Relaxed structures: Sc5Al3

One point defect at a time was put into Sc5Al3: Sc-on-Al antisite (site 1 of 2); Al vacancy (site 2 of 2); He interstitial. The perfect cell has 32 atoms. Its lattice was held, and the atoms relaxed.

A neutral Sc-on-Al antisite (site 1 of 2) in Sc5Al3 (P4/mmm), 32-atom cell, relaxed in r2SCAN:
{"group": "I4/mmm", "cell": {"a": 6.251, "c": 33.96}, "sites": [["Al", "2b", 0, 0, 0.5], ["Al", "4c", 0, 0.5, 0], ["Al", "16m", 0.2359, 0.2359, 0.1923], ["Sc", "2a", 0, 0, 0], ["Sc", "4d", 0, 0.5, 0.25], ["Sc", "4e", 0, 0, 0.1309], ["Sc", "4e", 0, 0, 0.2535], ["Sc", "4e", 0, 0, 0.3617], ["Sc", "8g", 0, 0.5, 0.1359], ["Sc", "16m", 0.2443, 0.2443, 0.4377]]}

A neutral Sc-on-Al antisite (site 1 of 2) in Sc5Al3 (P4/mmm), 32-atom cell, relaxed in PBEsol:
{"group": "I4/mmm", "cell": {"a": 6.248, "c": 33.054}, "sites": [["Al", "2b", 0, 0, 0.5], ["Al", "4c", 0, 0.5, 0], ["Al", "16m", 0.2411, 0.2411, 0.1919], ["Sc", "2a", 0, 0, 0], ["Sc", "4d", 0, 0.5, 0.25], ["Sc", "4e", 0, 0, 0.1313], ["Sc", "4e", 0, 0, 0.2524], ["Sc", "4e", 0, 0, 0.3639], ["Sc", "8g", 0, 0.5, 0.1347], ["Sc", "16m", 0.2453, 0.2453, 0.4375]]}

A neutral Al vacancy (site 2 of 2) in Sc5Al3 (P4/mmm), 32-atom cell, relaxed in r2SCAN:
{"group": "I4mm", "cell": {"a": 6.251, "c": 33.96}, "sites": [["Al", "2a", 0, 0, 0.1936], ["Al", "2a", 0, 0, 0.6924], ["Al", "2a", 0, 0, 0.8086], ["Al", "4b", 0, 0.5, 0.1924], ["Al", "4b", 0, 0.5, 0.3087], ["Al", "8c", 0.2498, 0.2498, 0.4992], ["Sc", "2a", 0, 0, 0.0584], ["Sc", "2a", 0, 0, 0.4405], ["Sc", "2a", 0, 0, 0.5588], ["Sc", "2a", 0, 0, 0.94], ["Sc", "4b", 0, 0.5, 0.0583], ["Sc", "4b", 0, 0.5, 0.4401], ["Sc", "8c", 0.2483, 0.2483, 0.2515], ["Sc", "8c", 0.2494, 0.2494, 0.3654], ["Sc", "8c", 0.2497, 0.2497, 0.6337]]}

A neutral Al vacancy (site 2 of 2) in Sc5Al3 (P4/mmm), 32-atom cell, relaxed in PBEsol:
{"group": "I4mm", "cell": {"a": 6.248, "c": 33.054}, "sites": [["Al", "2a", 0, 0, 0.1933], ["Al", "2a", 0, 0, 0.6927], ["Al", "2a", 0, 0, 0.8087], ["Al", "4b", 0, 0.5, 0.1927], ["Al", "4b", 0, 0.5, 0.309], ["Al", "8c", 0.2483, 0.2483, 0.999], ["Sc", "2a", 0, 0, 0.0592], ["Sc", "2a", 0, 0, 0.4405], ["Sc", "2a", 0, 0, 0.5592], ["Sc", "2a", 0, 0, 0.9383], ["Sc", "4b", 0, 0.5, 0.0589], ["Sc", "4b", 0, 0.5, 0.4388], ["Sc", "8c", 0.2462, 0.2462, 0.2521], ["Sc", "8c", 0.248, 0.248, 0.3656], ["Sc", "8c", 0.2495, 0.2495, 0.6333]]}

A neutral He interstitial in Sc5Al3 (P4/mmm), 32-atom cell, relaxed in r2SCAN:
33
Lattice="0 6.2514 0 -6.2514 0 0 3.1257 3.1257 16.9801" pbc="T T T"
Sc -3.175 3.126 0.104
Sc -0.046 3.126 0.103
Al -4.737 1.491 2.037
Al -1.609 1.491 2.033
Al -4.737 4.761 2.037
Al -1.609 4.76 2.033
Sc -3.169 3.126 3.958
Sc -0.051 3.126 3.959
Sc -3.167 6.252 4.045
Sc -0.054 6.252 4.047
Sc -4.736 1.574 6.504
Sc -1.61 1.569 6.548
Sc -4.736 4.677 6.501
Sc -1.61 4.681 6.548
Al -3.217 3.127 8.519
Al -0.003 3.127 8.519
Al -3.25 6.25 8.499
Al 0.03 6.25 8.499
Sc -1.61 4.741 10.392
Sc -1.61 7.763 10.388
Sc 1.516 4.677 10.559
Sc 1.516 7.823 10.557
He -1.609 3.123 11.794
Sc -3.166 6.252 12.977
Sc -0.054 6.251 12.976
Sc -3.223 3.127 13.204
Sc 0.001 3.125 13.203
Al -1.609 4.777 15.034
Al 1.514 4.804 15.047
Al -1.61 7.726 15.034
Al 1.514 7.699 15.047
Sc -0.047 3.126 16.978
Sc 3.077 3.126 16.977

A neutral He interstitial in Sc5Al3 (P4/mmm), 32-atom cell, relaxed in PBEsol:
33
Lattice="0 6.2477 0 -6.2477 0 0 3.1239 3.1239 16.5272" pbc="T T T"
Sc -3.169 6.248 0.006
Sc -0.05 6.248 0.005
Sc -3.173 3.124 0.093
Sc -0.045 3.124 0.092
Al -4.733 1.506 1.996
Al -1.609 1.508 1.99
Al -4.733 4.742 1.996
Al -1.609 4.74 1.99
Sc -3.167 3.124 3.891
Sc -0.052 3.124 3.891
Sc -3.164 6.248 3.957
Sc -0.054 6.248 3.958
Sc -4.733 1.572 6.306
Sc -4.733 4.675 6.307
Sc -1.609 1.567 6.353
Sc -1.609 4.681 6.353
Al -3.212 3.124 8.289
Al -0.007 3.124 8.289
Al -3.251 6.248 8.27
Al 0.032 6.248 8.27
Sc -1.609 4.745 10.128
Sc -1.609 7.751 10.129
Sc 1.514 4.672 10.298
Sc 1.515 7.823 10.298
He -1.612 3.125 11.466
Sc -3.159 6.247 12.612
Sc -0.06 6.248 12.612
Sc -3.226 3.123 12.82
Sc 0.009 3.124 12.819
Al -1.609 4.755 14.628
Al 1.514 4.791 14.638
Al -1.609 7.74 14.628
Al 1.514 7.704 14.638
